Crystal record: Sr5SnSe6 (C2/m)

The starting structure is a calculated one from the Alexandria database (agm006121874).

The geometry is from r2SCAN (VASP, 450 eV cutoff) under symmetry constraints. Single-point runs followed with the hybrid HSE06 (VASP). Values from PBEsol (GPAW) and the machine-learned potential SevenNet-0 follow a separate relaxation.

Computing times, on virtual CPUs of a shared Intel Xeon server
Method | k-points | One run
r2SCAN (VASP) | 4×4×4 | not given
PBEsol (GPAW) | 4×4×4 | 4.5 min on 2 CPUs
TM (VASP) | 4×4×4 | not given
HSE06 (VASP) | 2×2×2 | not given
SevenNet-0 | n/a | under 1 s on 1 CPU
One run is the wall time to compute the 12-atom cell from scratch, at fixed geometry with those k-points, plus any analysis of its bands, orbitals and charges, which differs between methods. Semilocal runs correct the energies, forces and stresses of HSE06 (VASP) for a coarse k-mesh, and a single run's time leaves them out.

The HSE06 k-mesh is coarse, which can put its gap about 0.05 eV off.

Monoclinic, C2/m (No. 12), with a = 7.652 Å, b = 13.252 Å, c = 7.650 Å, β = 109.5°
Se 4i (0.252, 0, 0.748), 8j (0.252, 0.1651, 0.252)
Sr 2a (0, 0, 0), 4g (0, 0.3344, 0), 4h (0, 0.1669, 1/2)
Sn 2d (0, 1/2, 1/2)

Sr has 6 Se at 3.11 to 3.16 Å; Sn has 6 Se at 3.09 to 3.10 Å.

Property | Method and value
Band gap (eV) | r2SCAN gives 2.40, HSE06 gives 2.78, PBEsol gives 1.90
Formation energy (eV/atom) | r2SCAN gives −2.033, PBEsol gives −1.782, SevenNet-0 gives −1.791
Volume per atom (Å³) | r2SCAN gives 30.48, PBEsol gives 29.42, SevenNet-0 gives 30.94
Bulk modulus (GPa) | PBEsol gives 47, SevenNet-0 gives 41
Harmonic-mean hole mass (m_e) | HSE06 gives 1.89
Shear modulus (GPa) | PBEsol gives 28, SevenNet-0 gives 20
Debye temperature from elasticity (K) | PBEsol gives 257, SevenNet-0 gives 222
Highest TO phonon at Γ (cm⁻¹) | PBEsol gives 162, SevenNet-0 gives 143

In r2SCAN the gap is indirect; the valence edge is mainly Se p and Sn s; the conduction edge is mainly Sr d.

At 0 K, PBEsol finds no imaginary vibration at the zone centre.